Relaxed structures: TeSe5

In strained TeSe5, one Te atom in 6 was replaced by P or As. All runs used one cell of 36 atoms, in which the atoms and the lattice normal to the strained plane relaxed.

TeSe5 (C2), under +1.5% of biaxial strain in the (010) plane (on the ordered crystal's own axes), relaxed in PBEsol (GPAW):
{"group": "C2", "cell": {"a": 12.83, "b": 3.995, "c": 7.218, "beta": 123.66}, "sites": [["Se", "2b", 0, 0.0674, 0.5], ["Se", "4c", 0.1632, 0.7032, 0.7865], ["Se", "4c", 0.1737, 0.1987, 0.2933], ["Te", "2a", 0, 0.6289, 0]]}

P substituting for Te in TeSe5 (C2), under +1.5% of biaxial strain in the (010) plane (on the ordered crystal's own axes), 1 in 6, relaxed in PBEsol (GPAW):
36
Lattice="5.3546 -3.6586 -5.9557 -5.3967 3.5594 -5.9358 10.6078 7.2168 0.0877" pbc="T T T"
Se 3.583 2.629 -10.401
Se 5.284 4.383 -10.378
Se 7.007 3.47 -8.906
Te 1.729 3.53 -8.712
Se 3.525 -0.954 -8.466
Se 5.251 0.789 -8.468
Se 0.023 0.834 -8.432
Se 3.426 6.256 -8.388
Se 8.883 6.312 -8.367
Se 1.785 -0.065 -7
Te 7.121 -0.097 -6.827
Te 7.029 7.122 -6.617
Se 5.39 -2.73 -6.485
Se -1.867 2.605 -6.425
Se 8.762 2.607 -6.406
Se 10.486 4.367 -6.408
Se 3.363 2.649 -6.347
Se -0.027 4.287 -6.331
Se 5.233 4.381 -6.339
Se -3.622 3.544 -5.012
P 1.661 3.445 -4.872
Se 7 3.486 -4.934
Te 12.362 3.582 -4.694
Se 3.57 -0.846 -4.481
Se 5.301 0.877 -4.516
Se 0.414 1.386 -4.542
Se 8.8 6.413 -4.495
Se 5.079 7.914 -4.464
Se 3.353 6.161 -4.383
Se 1.903 0.189 -3.056
Te 7.033 7.177 -2.778
Se 3.626 2.693 -2.536
Se 10.518 4.443 -2.511
Se 5.343 4.471 -2.438
Se 7.088 3.582 -0.986
Se 8.895 6.41 -0.494
